Relaxed structures: BaMnPSb

In BaMnPSb, every Sb atom was replaced by As or Bi. Each began in the structure of BaMnPSb, and the atoms and the lattice relaxed within its symmetry.

BaMnPBi (I4/mmm), spin-polarized, relaxed in PBEsol (VASP):
{"group": "I4/mmm", "cell": {"a": 4.284, "c": 22.815}, "sites": [["Ba", "4e", 0, 0, 0.1279], ["Bi", "4c", 0, 0.5, 0], ["Mn", "4d", 0, 0.5, 0.25], ["P", "4e", 0, 0, 0.2998]]}

BaMnPBi (I-4m2), held on the lattice of BaMnPSb, spin-polarized, relaxed in PBEsol (VASP):
{"group": "I-4m2", "cell": {"a": 4.159, "c": 23.017}, "sites": [["Ba", "4e", 0, 0, 0.131], ["Bi", "4f", 0, 0.5, 0.0112], ["Mn", "2c", 0, 0.5, 0.25], ["Mn", "2d", 0, 0.5, 0.75], ["P", "4e", 0, 0, 0.2995]]}
